Relaxed structures: GaIn3O6

Biaxial strain was applied to GaIn3O6 in the (001) plane. Positive strain is tensile. Indices refer to the conventional cell of the ordered crystal (Cm). The atoms and the rest of the lattice relaxed, so that the only stress is the imposed one.

GaIn3O6 (Cm), +0.8% biaxial strain in the (001) plane, relaxed in PBE (VASP):
{"group": "Cm", "cell": {"a": 11.723, "b": 3.326, "c": 7.19, "beta": 106.44}, "sites": [["Ga", "2a", 0.358, 0, 0.6222], ["In", "2a", 0.1377, 0, 0.8303], ["In", "2a", 0.1517, 0.5, 0.3393], ["In", "2a", 0.3606, 0.5, 0.1625], ["O", "2a", 0.0117, 0.5, 0.7836], ["O", "2a", 0.1818, 0, 0.5468], ["O", "2a", 0.202, 0, 0.1564], ["O", "2a", 0.2717, 0.5, 0.8664], ["O", "2a", 0.3532, 0.5, 0.4754], ["O", "2a", 0.4716, 0, 0.2172]]}

GaIn3O6 (Cm), +1.6% biaxial strain in the (001) plane, relaxed in PBE (VASP):
{"group": "Cm", "cell": {"a": 11.817, "b": 3.352, "c": 7.19, "beta": 107.24}, "sites": [["Ga", "2a", 0.3589, 0, 0.6189], ["In", "2a", 0.1384, 0, 0.8293], ["In", "2a", 0.1516, 0.5, 0.3368], ["In", "2a", 0.3611, 0.5, 0.1652], ["O", "2a", 0.0126, 0.5, 0.7811], ["O", "2a", 0.1841, 0, 0.5465], ["O", "2a", 0.1999, 0, 0.1567], ["O", "2a", 0.2698, 0.5, 0.8695], ["O", "2a", 0.3529, 0.5, 0.4744], ["O", "2a", 0.4707, 0, 0.2216]]}

GaIn3O6 (Cm), +2.4% biaxial strain in the (001) plane, relaxed in PBE (VASP):
{"group": "Cm", "cell": {"a": 11.911, "b": 3.378, "c": 7.181, "beta": 107.94}, "sites": [["Ga", "2a", 0.1405, 0.5, 0.3837], ["In", "2a", 0.1379, 0, 0.8324], ["In", "2a", 0.3485, 0, 0.6656], ["In", "2a", 0.361, 0.5, 0.1716], ["O", "2a", 0.0297, 0.5, 0.7743], ["O", "2a", 0.1477, 0, 0.5264], ["O", "2a", 0.2317, 0, 0.1277], ["O", "2a", 0.3023, 0.5, 0.8433], ["O", "2a", 0.3139, 0.5, 0.4534], ["O", "2a", 0.4867, 0, 0.2215]]}

GaIn3O6 (Cm), +2.4% biaxial strain in the (001) plane, other dimensions held, relaxed in PBE (VASP):
{"group": "Cm", "cell": {"a": 11.909, "b": 3.378, "c": 7.195, "beta": 105.95}, "sites": [["Ga", "2a", 0.3608, 0, 0.6111], ["In", "2a", 0.1387, 0, 0.8334], ["In", "2a", 0.1513, 0.5, 0.3398], ["In", "2a", 0.3631, 0.5, 0.1634], ["O", "2a", 0.0117, 0.5, 0.7733], ["O", "2a", 0.1876, 0, 0.5505], ["O", "2a", 0.1963, 0, 0.1592], ["O", "2a", 0.2671, 0.5, 0.8755], ["O", "2a", 0.3523, 0.5, 0.4699], ["O", "2a", 0.4712, 0, 0.2238]]}
